Relaxed structures: ScHfIr2

In ScHfIr2, every Sc atom was replaced by Ti or Y. Each began in the structure of ScHfIr2, and the atoms and the lattice relaxed within its symmetry.

ScHfIr2 (P4/mmm), relaxed in LDA (GPAW):
{"group": "P4/mmm", "cell": {"a": 3.081, "c": 6.849}, "sites": [["Hf", "1b", 0, 0, 0.5], ["Ir", "2h", 0.5, 0.5, 0.2512], ["Sc", "1a", 0, 0, 0]]}

ScHfIr2 (P4/mmm), relaxed in MS1 (VASP):
{"group": "P4/mmm", "cell": {"a": 3.111, "c": 6.989}, "sites": [["Hf", "1b", 0, 0, 0.5], ["Ir", "2h", 0.5, 0.5, 0.2584], ["Sc", "1a", 0, 0, 0]]}

TiHfIr2 (P4/mmm), relaxed in LDA (GPAW):
{"group": "P4/mmm", "cell": {"a": 2.961, "c": 7.001}, "sites": [["Hf", "1b", 0, 0, 0.5], ["Ir", "2h", 0.5, 0.5, 0.2245], ["Ti", "1a", 0, 0, 0]]}

TiHfIr2 (P4/mmm), relaxed in r2SCAN (our DFT code):
{"group": "P4/mmm", "cell": {"a": 3.005, "c": 7.086}, "sites": [["Hf", "1b", 0, 0, 0.5], ["Ir", "2h", 0.5, 0.5, 0.2234], ["Ti", "1a", 0, 0, 0]]}

TiHfIr2 (P4/mmm), relaxed in MS1 (VASP):
{"group": "P4/mmm", "cell": {"a": 2.985, "c": 7.069}, "sites": [["Hf", "1b", 0, 0, 0.5], ["Ir", "2h", 0.5, 0.5, 0.2252], ["Ti", "1a", 0, 0, 0]]}

YHfIr2 (P4/mmm), relaxed in LDA (GPAW):
{"group": "P4/mmm", "cell": {"a": 3.164, "c": 7.11}, "sites": [["Hf", "1b", 0, 0, 0.5], ["Ir", "2h", 0.5, 0.5, 0.2763], ["Y", "1a", 0, 0, 0]]}

YHfIr2 (P4/mmm), relaxed in MS1 (VASP):
{"group": "P4/mmm", "cell": {"a": 3.197, "c": 7.213}, "sites": [["Hf", "1b", 0, 0, 0.5], ["Ir", "2h", 0.5, 0.5, 0.2803], ["Y", "1a", 0, 0, 0]]}

TiHfIr2 (P4/mmm), held on the lattice of ScHfIr2, relaxed in PBEsol (our DFT code):
{"group": "P4/mmm", "cell": {"a": 3.105, "c": 6.924}, "sites": [["Hf", "1b", 0, 0, 0.5], ["Ir", "2h", 0.5, 0.5, 0.2229], ["Ti", "1a", 0, 0, 0]]}

TiHfIr2 (P4/mmm), held on the lattice of ScHfIr2, relaxed in LDA (GPAW):
{"group": "P4/mmm", "cell": {"a": 3.082, "c": 6.849}, "sites": [["Hf", "1b", 0, 0, 0.5], ["Ir", "2h", 0.5, 0.5, 0.2233], ["Ti", "1a", 0, 0, 0]]}

TiHfIr2 (P4/mmm), held on the lattice of ScHfIr2, relaxed in r2SCAN (our DFT code):
{"group": "P4/mmm", "cell": {"a": 3.126, "c": 6.986}, "sites": [["Hf", "1b", 0, 0, 0.5], ["Ir", "2h", 0.5, 0.5, 0.2219], ["Ti", "1a", 0, 0, 0]]}

TiHfIr2 (P4/mmm), held on the lattice of ScHfIr2, relaxed in MS1 (VASP):
{"group": "P4/mmm", "cell": {"a": 3.11, "c": 6.99}, "sites": [["Hf", "1b", 0, 0, 0.5], ["Ir", "2h", 0.5, 0.5, 0.223], ["Ti", "1a", 0, 0, 0]]}
